Tetragonal Sr2SnBiP2 from first principles

The starting structure is that of SrSnP (P4/nmm), with half of the Sn replaced by Bi in one ordered arrangement.

Method
The DFT code relaxed the cell in PBE, with the DFT code's soft PAW datasets, plane waves to 420 eV, Gaussian smearing of 0.1 eV. A copy was also relaxed with the machine-learned potential MACE-MPA-0 and r2SCAN.

Computing times, on virtual CPUs of a shared Intel Xeon (Granite Rapids) server
Method | k-points | One run
PBE | 9×9×4 | 36 s on 1 CPU
r2SCAN | 9×9×4 | 62 s on 1 CPU
MACE-MPA-0 | n/a | under 1 s on 1 CPU
One run is the wall time to compute the 6-atom cell from scratch, at fixed geometry with those k-points, plus any analysis of its bands, orbitals and charges, which differs between methods.

The density of states is a broadened average over interpolated bands, and can be 20% or more from the value at the Fermi level itself. The formation energy's elemental references include orthorhombic P.

Structure
The crystal is tetragonal (P4mm). Its primitive cell in POSCAR format:
Sr2SnBiP2
1.0
4.445 0 0
0 4.445 0
0 0 9.112
P Sr Sn Bi
2 2 1 1
Direct
0 0 0.3255
0.5 0.5 0.6679
0 0 0.6654
0.5 0.5 0.3394
0 0 0.051
0.5 0.5 0.9508

Properties
Property | PBE | MACE-MPA-0 | r2SCAN
Formation energy (eV/atom) | −0.704 | −0.714 | −0.825
Volume per atom (Å³) | 30.01 | 30.23 | 29.63
Bulk modulus (GPa) | 41 | 36 | 45
Density of states at E_F (states/eV per atom) | 0.33 | n/a | 0.26
Shear modulus (GPa) | 22 | 10 | 25
Highest phonon at Γ (cm⁻¹) | 326 | 318 | 345

It has no band gap in PBE. With 11×11×6 k-points in place of 9×9×4, PBE gives a density of states at E_F of 0.30 states/eV per atom.

Stability
At 0 K, PBE finds no imaginary vibration at the zone centre, though MACE-MPA-0 finds a vibration that is very soft or unstable.